NbFeNiGa (I-4m2)

The starting structure is a calculated one from the Alexandria database (agm005185433).

Structure relaxed by r2SCAN in our DFT code. Also run on that structure: the hybrid HSE06 (our DFT code). Relaxed separately: PBEsol (our DFT code) and the machine-learned potential PET-OMat-S.

Computing times, on virtual CPUs of a shared AMD EPYC server
Method | k-points | One run
r2SCAN (our DFT code) | 13×13×13 | 56 s on 1 CPU
r2SCAN (VASP) | 13×13×13 | not given
PBEsol (our DFT code) | 13×13×13 | 46 s on 1 CPU
mBEEF (VASP) | 13×13×13 | not given
r2SCAN+rVV10 (our DFT code) | 13×13×13 | 36 s on 1 CPU
HSE06 (our DFT code) | 12×12×12 | 50 s on 8 CPUs
PET-OMat-S | n/a | under 1 s on 1 CPU
One run is the wall time to compute the 4-atom cell from scratch, at fixed geometry with those k-points, plus any analysis of its bands, orbitals and charges, which differs between methods.

The properties listed below are for a state with no moment on Fe or Ni. The Fermi velocity is from interpolated bands, which at times puts it 10 to 20% too low. HSE06 tends to make a metal's bands too wide and its moments too large, so a GGA is often nearer to measurement. The density of states is a broadened average over interpolated bands, and can be 20% or more from the value at the Fermi level itself.

The crystal is tetragonal (I-4m2). Its primitive cell in JSON:
{"lattice_angstrom": [[-1.9398, 1.9398, 3.4281], [1.9398, -1.9398, 3.4281], [1.9398, 1.9398, -3.4281]], "species": ["Fe", "Ni", "Ga", "Nb"], "fractional": [[0.25, 0.75, 0.5], [0.75, 0.25, 0.5], [0.5, 0.5, 0.0], [0.0, 0.0, 0.0]]}

Property | r2SCAN | HSE06 | PBEsol | PET-OMat-S
Formation energy (eV/atom) | −0.140 | n/a | −0.292 | −0.234
Volume per atom (Å³) | 12.90 | n/a | 12.73 | 13.30
Bulk modulus (GPa) | n/a | n/a | 216 | 187
Density of states at E_F (states/eV per atom) | 0.40 | 0.11 | 0.54 | n/a
Shear modulus (GPa) | n/a | n/a | 74 | 68
Debye temperature from elasticity (K) | n/a | n/a | 411 | 395
Highest phonon at Γ (cm⁻¹) | n/a | n/a | 266 | 254
Mean Fermi velocity (10⁵ m/s) | 2.0 | n/a | 1.9 | n/a

It has no band gap in r2SCAN, and the states at the Fermi level are mainly Fe d, Ni d and Nb d. It has none in HSE06 either.

At 0 K, PBEsol finds no imaginary vibration at the zone centre.